Crystal record: IrNi6 (R-3m)

This crystal was derived from IrCo6 (R-3m; itself made from Co by substitution) by replacing Co by Ni.

r2SCAN: meta-GGA DFT (our DFT code), gave the structure
PBEsol: plane-wave DFT (our DFT code), relaxed for itself
SevenNet-l3i5: machine-learned potential, relaxed for itself
GAM: plane-wave DFT (VASP), at the r2SCAN geometry

Computing times, on virtual CPUs of a shared AMD EPYC server
Method | k-points | One run
r2SCAN (our DFT code) | 16×16×16 | 4.7 min on 6 CPUs
r2SCAN (VASP) | 16×16×16 | not given
PBEsol (our DFT code) | 16×16×16 | 3.6 min on 4 CPUs
GAM (VASP) | 16×16×16 | not given
r2SCAN (our DFT code, second run) | 16×16×16 | 4.2 min on 2 CPUs
SevenNet-l3i5 | n/a | under 1 s on 1 CPU
PBEsol+DMFT (w2dynamics) | 16×16×16 | not given
One run is the wall time to compute the 7-atom cell from scratch, at fixed geometry with those k-points, plus any analysis of its bands, orbitals and charges, which differs between methods. DMFT's k-points and times are for primitive cells, which can have fewer atoms, and one run covers its bands and all the iterations of its loop.

r2SCAN tends to overstate a metal's moments. GAM is a nonseparable gradient functional of the Minnesota family, made for molecules, including those with transition metals. The density of states is a broadened average over interpolated bands, and can be 20% or more from the value at the Fermi level itself. The spins were started parallel, and another order may lie lower.

The crystal is trigonal (R-3m). Its primitive cell in POSCAR format:
IrNi6
1.0
-2.5501 0 0
1.275 -2.2084 0
1.275 0.7361 14.1233
Ni Ir
6 1
Direct
0.5656 0.2828 0.8484
0.1392 0.5696 0.7087
0.713 0.8565 0.5695
0.287 0.1435 0.4305
0.8608 0.4304 0.2913
0.4344 0.7172 0.1516
0 0 0

Formation energy (eV/atom): r2SCAN gives 0.058, PBEsol gives 0.070, SevenNet-l3i5 gives 0.064
Spin moment per atom (μB): r2SCAN gives 0.75, PBEsol gives 0.55, GAM gives 0.71
Volume per atom (Å³): r2SCAN gives 11.36, PBEsol gives 11.18, SevenNet-l3i5 gives 11.60
Bulk modulus (GPa): SevenNet-l3i5 gives 228
Density of states at E_F (states/eV per atom): r2SCAN gives 1.23, PBEsol gives 1.77, GAM gives 1.66

It has no band gap in r2SCAN, and the states at the Fermi level are mainly Ni d. Dynamical mean-field theory (PBEsol+DMFT in w2dynamics; U = 8.5 eV and J = 0.93 eV on Ni d) describes the paramagnet at 600 K. Such results depend on U and J. The paramagnet is a Fermi liquid. It has a mass enhancement of 2.3 and no large unscreened d moment.

At 0 K, SevenNet-l3i5 finds no imaginary vibration at the zone centre. In r2SCAN it is unstable against its elements.